Relaxed structures: Sc

The outermost plane of Sc on both faces of a (111) film of Sc was replaced by Ti or Zr. The film has 3 atoms in its cell. They relaxed, at the in-plane lattice that an earlier step gave it.

A (111) film of Sc, about 8 Å thick, relaxed in r2SCAN (GPAW):
3
Lattice="3.289 0 0 -1.6445 2.8484 0 0 0 18.3731" pbc="T T F"
Sc 1.645 0.949 6.545
Sc 0 1.899 9.187
Sc 0 0 11.828

A (111) film of Sc, about 8 Å thick, relaxed in PBEsol (Quantum ESPRESSO):
3
Lattice="3.289 0 0 -1.6445 2.8484 0 0 0 18.3731" pbc="T T F"
Sc 1.645 0.949 6.689
Sc 0 1.899 9.187
Sc 0 0 11.684

A (111) film of Sc, about 8 Å thick, relaxed in LDA (CP2K):
3
Lattice="3.289 0 0 -1.6445 2.8484 0 0 0 18.3731" pbc="T T F"
Sc 1.645 0.949 6.758
Sc 0 1.899 9.187
Sc 0 0 11.616

A (111) film of Sc, about 8 Å thick, with Ti for the outermost Sc, spin-polarized, relaxed in r2SCAN (GPAW):
3
Lattice="3.289 0 0 -1.6445 2.8484 0 0 0 18.2831" pbc="T T F"
Ti 1.645 0.949 6.674
Sc 0 1.899 9.142
Ti 0 0 11.609

A (111) film of Sc, about 8 Å thick, with Ti for the outermost Sc, spin-polarized, relaxed in PBEsol (Quantum ESPRESSO) (doubtful):
3
Lattice="3.289 0 0 -1.6445 2.8484 0 0 0 18.2831" pbc="T T F"
Ti 1.645 0.949 6.809
Sc 0 1.899 9.142
Ti 0 0 11.474

A (111) film of Sc, about 8 Å thick, with Zr for the outermost Sc, relaxed in r2SCAN (GPAW):
3
Lattice="3.289 0 0 -1.6445 2.8484 0 0 0 18.2831" pbc="T T F"
Zr 1.645 0.949 6.616
Sc 0 1.899 9.142
Zr 0 0 11.667

A (111) film of Sc, about 8 Å thick, with Zr for the outermost Sc, relaxed in PBEsol (Quantum ESPRESSO):
3
Lattice="3.289 0 0 -1.6445 2.8484 0 0 0 18.2831" pbc="T T F"
Zr 1.645 0.949 6.693
Sc 0 1.899 9.142
Zr 0 0 11.59

A (111) film of Sc, about 8 Å thick, with Zr for the outermost Sc, relaxed in LDA (CP2K):
3
Lattice="3.289 0 0 -1.6445 2.8484 0 0 0 18.2831" pbc="T T F"
Zr 1.645 0.949 6.743
Sc 0 1.899 9.142
Zr 0 0 11.54
